Relaxed structures: ScTiIrGa

In ScTiIrGa, every Ir atom was replaced by Cu, Pt or Au. Each began in the structure of ScTiIrGa, and the atoms and the lattice relaxed within its symmetry.

ScTiIrGa (P4mm), relaxed in PBEsol (our DFT code):
{"group": "P4mm", "cell": {"a": 2.977, "c": 7.297}, "sites": [["Ga", "1b", 0.5, 0.5, 0.7257], ["Ir", "1b", 0.5, 0.5, 0.2598], ["Sc", "1a", 0, 0, 0.009], ["Ti", "1a", 0, 0, 0.4762]]}

ScTiIrGa (P4mm), relaxed in LDA (VASP):
{"group": "P4mm", "cell": {"a": 2.955, "c": 7.224}, "sites": [["Ga", "1b", 0.5, 0.5, 0.726], ["Ir", "1b", 0.5, 0.5, 0.2597], ["Sc", "1a", 0, 0, 0.0078], ["Ti", "1a", 0, 0, 0.4772]]}

ScTiIrGa (P4mm), relaxed in OFR2 (VASP):
{"group": "P4mm", "cell": {"a": 2.985, "c": 7.307}, "sites": [["Ga", "1b", 0.5, 0.5, 0.7253], ["Ir", "1b", 0.5, 0.5, 0.2606], ["Sc", "1a", 0, 0, 0.0081], ["Ti", "1a", 0, 0, 0.4768]]}

ScTiIrGa (P4mm), relaxed in LAK (VASP):
{"group": "P4mm", "cell": {"a": 3.039, "c": 7.416}, "sites": [["Ga", "1b", 0.5, 0.5, 0.7245], ["Ir", "1b", 0.5, 0.5, 0.2617], ["Sc", "1a", 0, 0, 0.0093], ["Ti", "1a", 0, 0, 0.4753]]}

ScTiIrGa (P4mm), relaxed in HSE06 (our DFT code):
{"group": "P4mm", "cell": {"a": 3.001, "c": 7.335}, "sites": [["Ga", "1b", 0.5, 0.5, 0.7223], ["Ir", "1b", 0.5, 0.5, 0.2633], ["Sc", "1a", 0, 0, 0.0088], ["Ti", "1a", 0, 0, 0.4764]]}

ScTiIrGa (P4mm), relaxed in HSE12 (our DFT code):
{"group": "P4mm", "cell": {"a": 3.001, "c": 7.309}, "sites": [["Ga", "1b", 0.5, 0.5, 0.7214], ["Ir", "1b", 0.5, 0.5, 0.2639], ["Sc", "1a", 0, 0, 0.0086], ["Ti", "1a", 0, 0, 0.4769]]}

ScTiIrGa (P4mm), relaxed in vdW-DF (SIESTA):
{"group": "P4mm", "cell": {"a": 3.061, "c": 7.454}, "sites": [["Ga", "1b", 0.5, 0.5, 0.7261], ["Ir", "1b", 0.5, 0.5, 0.2598], ["Sc", "1a", 0, 0, 0.0107], ["Ti", "1a", 0, 0, 0.4741]]}

ScTiCuGa (P4mm), relaxed in PBEsol (our DFT code):
{"group": "P4mm", "cell": {"a": 3.099, "c": 6.627}, "sites": [["Cu", "1b", 0.5, 0.5, 0.2648], ["Ga", "1b", 0.5, 0.5, 0.7252], ["Sc", "1a", 0, 0, 0.0022], ["Ti", "1a", 0, 0, 0.4784]]}

ScTiCuGa (P4mm), relaxed in LDA (VASP):
{"group": "P4mm", "cell": {"a": 3.042, "c": 6.645}, "sites": [["Cu", "1b", 0.5, 0.5, 0.2635], ["Ga", "1b", 0.5, 0.5, 0.7262], ["Sc", "1a", 0, 0, 0.0024], ["Ti", "1a", 0, 0, 0.4786]]}

ScTiCuGa (P4mm), relaxed in OFR2 (VASP):
{"group": "P4mm", "cell": {"a": 3.116, "c": 6.6}, "sites": [["Cu", "1b", 0.5, 0.5, 0.2648], ["Ga", "1b", 0.5, 0.5, 0.7249], ["Sc", "1a", 0, 0, 0.0021], ["Ti", "1a", 0, 0, 0.4789]]}

ScTiCuGa (P4mm), relaxed in LAK (VASP):
{"group": "P4mm", "cell": {"a": 3.188, "c": 6.688}, "sites": [["Cu", "1b", 0.5, 0.5, 0.2687], ["Ga", "1b", 0.5, 0.5, 0.7234], ["Sc", "1a", 0, 0, 0.0008], ["Ti", "1a", 0, 0, 0.4778]]}

ScTiCuGa (P4mm), relaxed in HSE06 (our DFT code):
{"group": "P4mm", "cell": {"a": 3.158, "c": 6.603}, "sites": [["Cu", "1b", 0.5, 0.5, 0.2671], ["Ga", "1b", 0.5, 0.5, 0.7231], ["Sc", "1a", 0, 0, 0.0035], ["Ti", "1a", 0, 0, 0.4769]]}

ScTiCuGa (P4mm), relaxed in HSE12 (our DFT code):
{"group": "P4mm", "cell": {"a": 3.155, "c": 6.594}, "sites": [["Cu", "1b", 0.5, 0.5, 0.2675], ["Ga", "1b", 0.5, 0.5, 0.7227], ["Sc", "1a", 0, 0, 0.0037], ["Ti", "1a", 0, 0, 0.4768]]}

ScTiPtGa (P4mm), relaxed in PBEsol (our DFT code):
{"group": "P4mm", "cell": {"a": 2.91, "c": 7.676}, "sites": [["Ga", "1b", 0.5, 0.5, 0.7289], ["Pt", "1b", 0.5, 0.5, 0.2552], ["Sc", "1a", 0, 0, 0.9983], ["Ti", "1a", 0, 0, 0.4883]]}

ScTiPtGa (P4mm), relaxed in LDA (VASP):
{"group": "P4mm", "cell": {"a": 2.883, "c": 7.608}, "sites": [["Ga", "1b", 0.5, 0.5, 0.729], ["Pt", "1b", 0.5, 0.5, 0.2552], ["Sc", "1a", 0, 0, 0.9971], ["Ti", "1a", 0, 0, 0.4894]]}

ScTiPtGa (P4mm), relaxed in OFR2 (VASP):
{"group": "P4mm", "cell": {"a": 2.921, "c": 7.675}, "sites": [["Ga", "1b", 0.5, 0.5, 0.7286], ["Pt", "1b", 0.5, 0.5, 0.255], ["Sc", "1a", 0, 0, 0.9986], ["Ti", "1a", 0, 0, 0.4884]]}

ScTiPtGa (P4mm), relaxed in LAK (VASP):
{"group": "P4mm", "cell": {"a": 2.975, "c": 7.796}, "sites": [["Ga", "1b", 0.5, 0.5, 0.7282], ["Pt", "1b", 0.5, 0.5, 0.256], ["Sc", "1a", 0, 0, 0.0001], ["Ti", "1a", 0, 0, 0.4864]]}

ScTiPtGa (P4mm), relaxed in HSE06 (our DFT code):
{"group": "P4mm", "cell": {"a": 2.927, "c": 7.763}, "sites": [["Ga", "1b", 0.5, 0.5, 0.7265], ["Pt", "1b", 0.5, 0.5, 0.2562], ["Sc", "1a", 0, 0, 0.001], ["Ti", "1a", 0, 0, 0.487]]}

ScTiPtGa (P4mm), relaxed in HSE12 (our DFT code):
{"group": "P4mm", "cell": {"a": 2.916, "c": 7.802}, "sites": [["Ga", "1b", 0.5, 0.5, 0.7259], ["Pt", "1b", 0.5, 0.5, 0.2578], ["Sc", "1a", 0, 0, 0.0014], ["Ti", "1a", 0, 0, 0.4856]]}

ScTiAuGa (P4mm), relaxed in PBEsol (our DFT code):
{"group": "P4mm", "cell": {"a": 2.994, "c": 7.6}, "sites": [["Au", "1b", 0.5, 0.5, 0.2539], ["Ga", "1b", 0.5, 0.5, 0.7299], ["Sc", "1a", 0, 0, 0.9895], ["Ti", "1a", 0, 0, 0.4973]]}

ScTiAuGa (P4mm), relaxed in LDA (VASP):
{"group": "P4mm", "cell": {"a": 2.948, "c": 7.59}, "sites": [["Au", "1b", 0.5, 0.5, 0.2538], ["Ga", "1b", 0.5, 0.5, 0.7302], ["Sc", "1a", 0, 0, 0.9879], ["Ti", "1a", 0, 0, 0.4987]]}

ScTiAuGa (P4mm), relaxed in OFR2 (VASP):
{"group": "P4mm", "cell": {"a": 3.001, "c": 7.604}, "sites": [["Au", "1b", 0.5, 0.5, 0.2531], ["Ga", "1b", 0.5, 0.5, 0.7299], ["Sc", "1a", 0, 0, 0.9903], ["Ti", "1a", 0, 0, 0.4973]]}

ScTiAuGa (P4mm), relaxed in LAK (VASP):
{"group": "P4mm", "cell": {"a": 3.068, "c": 7.732}, "sites": [["Au", "1b", 0.5, 0.5, 0.2526], ["Ga", "1b", 0.5, 0.5, 0.7292], ["Sc", "1a", 0, 0, 0.9909], ["Ti", "1a", 0, 0, 0.498]]}

ScTiAuGa (P4mm), relaxed in HSE06 (our DFT code):
{"group": "P4mm", "cell": {"a": 3.005, "c": 7.755}, "sites": [["Au", "1b", 0.5, 0.5, 0.2521], ["Ga", "1b", 0.5, 0.5, 0.7288], ["Sc", "1a", 0, 0, 0.992], ["Ti", "1a", 0, 0, 0.4978]]}

ScTiAuGa (P4mm), relaxed in HSE12 (our DFT code):
{"group": "P4mm", "cell": {"a": 2.992, "c": 7.799}, "sites": [["Au", "1b", 0.5, 0.5, 0.2515], ["Ga", "1b", 0.5, 0.5, 0.7288], ["Sc", "1a", 0, 0, 0.9921], ["Ti", "1a", 0, 0, 0.4983]]}

ScTiAuGa (P4mm), relaxed in vdW-DF (SIESTA):
{"group": "P4mm", "cell": {"a": 3.113, "c": 7.684}, "sites": [["Au", "1b", 0.5, 0.5, 0.2523], ["Ga", "1b", 0.5, 0.5, 0.7305], ["Sc", "1a", 0, 0, 0.99], ["Ti", "1a", 0, 0, 0.4979]]}

ScTiAuGa (P4mm), held on the lattice of ScTiIrGa, relaxed in r2SCAN (our DFT code):
{"group": "P4mm", "cell": {"a": 2.999, "c": 7.353}, "sites": [["Au", "1b", 0.5, 0.5, 0.2528], ["Ga", "1b", 0.5, 0.5, 0.7304], ["Sc", "1a", 0, 0, 0.9886], ["Ti", "1a", 0, 0, 0.4989]]}

ScTiAuGa (P4mm), held on the lattice of ScTiIrGa, relaxed in PBEsol (our DFT code):
{"group": "P4mm", "cell": {"a": 2.977, "c": 7.296}, "sites": [["Au", "1b", 0.5, 0.5, 0.2536], ["Ga", "1b", 0.5, 0.5, 0.7307], ["Sc", "1a", 0, 0, 0.9877], ["Ti", "1a", 0, 0, 0.4987]]}

ScTiAuGa (P4mm), held on the lattice of ScTiIrGa, relaxed in LDA (VASP):
{"group": "P4mm", "cell": {"a": 2.955, "c": 7.224}, "sites": [["Au", "1b", 0.5, 0.5, 0.2538], ["Ga", "1b", 0.5, 0.5, 0.7307], ["Sc", "1a", 0, 0, 0.9868], ["Ti", "1a", 0, 0, 0.4994]]}

ScTiAuGa (P4mm), held on the lattice of ScTiIrGa, relaxed in OFR2 (VASP):
{"group": "P4mm", "cell": {"a": 2.985, "c": 7.31}, "sites": [["Au", "1b", 0.5, 0.5, 0.253], ["Ga", "1b", 0.5, 0.5, 0.7305], ["Sc", "1a", 0, 0, 0.9884], ["Ti", "1a", 0, 0, 0.4988]]}

ScTiAuGa (P4mm), held on the lattice of ScTiIrGa, relaxed in LAK (VASP):
{"group": "P4mm", "cell": {"a": 3.039, "c": 7.414}, "sites": [["Au", "1b", 0.5, 0.5, 0.2522], ["Ga", "1b", 0.5, 0.5, 0.7304], ["Sc", "1a", 0, 0, 0.9896], ["Ti", "1a", 0, 0, 0.4985]]}

ScTiAuGa (P4mm), held on the lattice of ScTiIrGa, relaxed in HSE06 (our DFT code):
{"group": "P4mm", "cell": {"a": 3.001, "c": 7.335}, "sites": [["Au", "1b", 0.5, 0.5, 0.2536], ["Ga", "1b", 0.5, 0.5, 0.7291], ["Sc", "1a", 0, 0, 0.9897], ["Ti", "1a", 0, 0, 0.4983]]}

ScTiAuGa (P4mm), held on the lattice of ScTiIrGa, relaxed in HSE12 (our DFT code):
{"group": "P4mm", "cell": {"a": 3.002, "c": 7.308}, "sites": [["Au", "1b", 0.5, 0.5, 0.2541], ["Ga", "1b", 0.5, 0.5, 0.7287], ["Sc", "1a", 0, 0, 0.9897], ["Ti", "1a", 0, 0, 0.4982]]}
